Relaxed structures: Ba6PtSb2

In Ba6PtSb2, one Sb atom in 6 was replaced by P, In or Pb. All runs used one cell of 27 atoms, in which the atoms and the lattice relaxed.

Ba6PtSb2 (P31m), relaxed in r2SCAN:
{"group": "P31m", "cell": {"a": 9.15, "c": 4.957}, "sites": [["Ba", "3c", 0, 0.4196, 0.0002], ["Ba", "3c", 0, 0.7589, 0.5], ["Pt", "1a", 0, 0, 0.9996], ["Sb", "2b", "1/3", "2/3", 0.4999]]}

Ba6PtSb2 (P31m), relaxed in PBEsol:
{"group": "P31m", "cell": {"a": 8.967, "c": 4.846}, "sites": [["Ba", "3c", 0, 0.4155, 0.0002], ["Ba", "3c", 0, 0.7589, 0.5], ["Pt", "1a", 0, 0, 0.9997], ["Sb", "2b", "1/3", "2/3", 0.4998]]}

P substituting for Sb in Ba6PtSb2 (P31m), 1 in 6, relaxed in r2SCAN:
{"group": "R3", "cell": {"a": 15.671, "c": 14.894}, "sites": [["Ba", "9b", 0.0743, 0.8211, 0.5013], ["Ba", "9b", 0.0781, 0.5846, 0.4985], ["Ba", "9b", 0.0786, 0.8419, 0.1679], ["Ba", "9b", 0.1872, 0.0507, 0.0009], ["Ba", "9b", 0.1907, 0.4711, 0.3326], ["Ba", "9b", 0.1941, 0.0583, 0.3337], ["P", "3a", 0, 0, 0.1638], ["Pt", "9b", 0.0142, 0.6778, 0], ["Sb", "3a", 0, 0, 0.5008], ["Sb", "3a", 0, 0, 0.831], ["Sb", "9b", 0.0011, 0.3335, 0.5]]}

P substituting for Sb in Ba6PtSb2 (P31m), 1 in 6, relaxed in PBEsol:
{"group": "R3", "cell": {"a": 15.364, "c": 14.543}, "sites": [["Ba", "9b", 0.0762, 0.823, 0.5041], ["Ba", "9b", 0.0775, 0.8398, 0.1667], ["Ba", "9b", 0.0785, 0.5848, 0.4967], ["Ba", "9b", 0.1875, 0.0517, 0.001], ["Ba", "9b", 0.1927, 0.4679, 0.3332], ["Ba", "9b", 0.1933, 0.0596, 0.3328], ["P", "3a", 0, 0, 0.1643], ["Pt", "9b", 0.0115, 0.6737, 0.0001], ["Sb", "3a", 0, 0, 0.502], ["Sb", "3a", 0, 0, 0.8301], ["Sb", "9b", 0.0006, 0.3339, 0.1665]]}

In substituting for Sb in Ba6PtSb2 (P31m), 1 in 6, relaxed in r2SCAN:
{"group": "R3", "cell": {"a": 15.8, "c": 15.032}, "sites": [["Ba", "9b", 0.0774, 0.8254, 0.8331], ["Ba", "9b", 0.0777, 0.5823, 0.8333], ["Ba", "9b", 0.082, 0.5818, 0.1667], ["Ba", "9b", 0.194, 0.4727, 0.6661], ["Ba", "9b", 0.1949, 0.0598, 0.3324], ["Ba", "9b", 0.1952, 0.4705, 0.3348], ["In", "3a", 0, 0, 0.5016], ["Pt", "9b", 0.0019, 0.6638, 0.6666], ["Sb", "3a", 0, 0, 0.1634], ["Sb", "3a", 0, 0, 0.8352], ["Sb", "9b", 0.0036, 0.3337, 0.8335]]}

In substituting for Sb in Ba6PtSb2 (P31m), 1 in 6, relaxed in PBEsol:
{"group": "R3", "cell": {"a": 15.516, "c": 14.649}, "sites": [["Ba", "9b", 0.0789, 0.8268, 0.4985], ["Ba", "9b", 0.0791, 0.5841, 0.5004], ["Ba", "9b", 0.0794, 0.5815, 0.8346], ["Ba", "9b", 0.1943, 0.0558, 0.6654], ["Ba", "9b", 0.1956, 0.4682, 0.0019], ["Ba", "9b", 0.1963, 0.0614, 0.9991], ["In", "3a", 0, 0, 0.1685], ["Pt", "9b", 0, 0.6629, 0.3334], ["Sb", "3a", 0, 0, 0.501], ["Sb", "3a", 0, 0, 0.8304], ["Sb", "9b", 0.0029, 0.3347, 0.5]]}

Pb substituting for Sb in Ba6PtSb2 (P31m), 1 in 6, relaxed in r2SCAN:
{"group": "R3", "cell": {"a": 15.83, "c": 14.983}, "sites": [["Ba", "9b", 0.079, 0.8263, 0.8335], ["Ba", "9b", 0.0793, 0.5836, 0.8335], ["Ba", "9b", 0.0814, 0.5839, 0.1664], ["Ba", "9b", 0.1938, 0.0544, 0.9999], ["Ba", "9b", 0.1944, 0.472, 0.3342], ["Ba", "9b", 0.1947, 0.0573, 0.3326], ["Pb", "3a", 0, 0, 0.5005], ["Pt", "9b", 0.001, 0.6644, 0.6666], ["Sb", "3a", 0, 0, 0.1649], ["Sb", "3a", 0, 0, 0.8345], ["Sb", "9b", 0.0001, 0.3352, 0.5]]}

Pb substituting for Sb in Ba6PtSb2 (P31m), 1 in 6, relaxed in PBEsol:
{"group": "R3", "cell": {"a": 15.529, "c": 14.629}, "sites": [["Ba", "9b", 0.0794, 0.8267, 0.8325], ["Ba", "9b", 0.0795, 0.5847, 0.8332], ["Ba", "9b", 0.0799, 0.5833, 0.1678], ["Ba", "9b", 0.1943, 0.0557, 0.9995], ["Ba", "9b", 0.1953, 0.4693, 0.3349], ["Ba", "9b", 0.1959, 0.0594, 0.3324], ["Pb", "3a", 0, 0, 0.5009], ["Pt", "9b", 0.0026, 0.6684, 0], ["Sb", "3a", 0, 0, 0.1647], ["Sb", "3a", 0, 0, 0.8339], ["Sb", "9b", 0.0017, 0.334, 0.8333]]}
